AlInGa6As8 (Pm)

AlInGa6As8 was built from InGa3As4 (R3m; itself made from GaAs by substitution) by replacing 50% of the In by Al in an ordered pattern.

Method
PBE: plane-wave DFT (VASP), gave the structure
HSE03: hybrid DFT (VASP), at the PBE geometry
MACE-MPA-0: machine-learned potential, relaxed for itself

Computing times, on virtual CPUs of a shared server
Method | k-points | One run
PBE (VASP) | 6×4×2 | 5.3 min on 2 CPUs
r2SCAN+D3(BJ) (VASP) | 6×4×2 | 5.7 min on 8 CPUs
HSE03 (VASP) | 4×2×1 | 6 min on 8 CPUs
MACE-MPA-0 | n/a | under 1 s on 1 CPU
One run is the wall time to compute the 16-atom cell from scratch, at fixed geometry with those k-points, plus any analysis of its bands, orbitals and charges, which differs between methods.

Properties
Band gap (eV): PBE gives 0.09, HSE03 gives 0.77
Formation energy (eV/atom): PBE gives −0.340, MACE-MPA-0 gives −0.343
Volume per atom (Å³): PBE gives 24.41, MACE-MPA-0 gives 24.36
Bulk modulus (GPa): MACE-MPA-0 gives 62

The PBE gap is so narrow that the bands may be crossed or inverted. The tight-binding model GFN1-xTB has no result, as it failed a test of convergence.

Stability
At 0 K, MACE-MPA-0 finds no imaginary vibration in a supercell of 32 atoms.

Structure
The crystal is monoclinic (Pm). Its primitive cell in POSCAR format:
AlInGa6As8
1.0
-2.0521 -3.5544 0
6.1491 -3.5502 -0.0026
-2.054 1.1859 13.4003
Ga As Al In
6 8 1 1
Direct
0.5 0.7519 0.7477
0 0.2458 0.7454
0 0.5002 0.4999
0.5 0 0.5
0 0.7536 0.2546
0.5 0.2487 0.252
0 0.9377 0.813
0.5 0.4339 0.8021
0.5 0.6883 0.5614
0 0.1856 0.5601
0 0.4375 0.3129
0.5 0.9386 0.3153
0 0.7052 0.07
0.5 0.1735 0.0657
0 0.0006 0.0006
0.5 0.4989 0.9992

Al has 4 As at 2.45 to 2.51 Å; In has 4 As at 2.61 to 2.64 Å; Ga has 4 As at 2.47 to 2.52 Å.